Computed properties of TaSn2S4Se2 (Cm)

The starting structure is that of SnS2 (P-3m1), with 1/3 of the S replaced by Se and 1/3 of the Sn replaced by Ta in one ordered arrangement.

How was it computed?
Structure relaxed by rVV10 in our DFT code. Also run on that structure: the hybrid HSE06+D3(BJ) (our DFT code).

Computing times, on virtual CPUs of a shared AMD EPYC server
Method | k-points | One run
rVV10 (our DFT code) | 8×5×8 | 1.9 min on 1 CPU
r2SCAN+D3(BJ) (VASP) | 8×5×8 | not given
MS-PBEl (VASP) | 8×5×8 | not given
HSE06+D3(BJ) (our DFT code) | 8×5×8 | 2 min on 8 CPUs
One run is the wall time to compute the 9-atom cell from scratch, at fixed geometry with those k-points, plus any analysis of its bands, orbitals and charges, which differs between methods.

The formation energy's elemental references include the S8 molecule. HSE06+D3(BJ) tends to make a metal's bands too wide and its moments too large, so a GGA is often nearer to measurement. The density of states is a broadened average over interpolated bands, and can be 20% or more from the value at the Fermi level itself. The geometry comes from the rVV10 functional, which tends to make lattice constants too large, by up to about 3%.

What does the calculation predict?
Formation energy (eV/atom): rVV10 gives −0.585
Volume per atom (Å³): rVV10 gives 24.40
Bulk modulus (GPa): rVV10 gives 31
Density of states at E_F (states/eV per atom): rVV10 gives 0.24, HSE06+D3(BJ) gives 0.16
Shear modulus (GPa): rVV10 gives 17

It has no band gap in rVV10, and the states at the Fermi level are mainly Ta d and S p. It has none in HSE06+D3(BJ) either.

What is known of its stability?
At 0 K, rVV10 finds no imaginary vibration at the zone centre.

Where are the atoms?
{"space_group": "Cm (No. 8)", "abc_angstrom": [20.13, 3.684, 5.925], "angles": [90, 91.41, 90], "sites": [["S", "2a", 0.7736, 0, 0.238], ["S", "2a", 0.2142, 0, 0.7727], ["S", "2a", 0.4429, 0, 0.246], ["S", "2a", 0.8876, 0, 0.7309], ["Se", "2a", 0.1152, 0, 0.273], ["Se", "2a", 0.5634, 0, 0.7418], ["Sn", "2a", 0.9968, 0, 0.9963], ["Sn", "2a", 0.3347, 0, 0.9787], ["Ta", "2a", 0.6715, 0, 0.0227]]}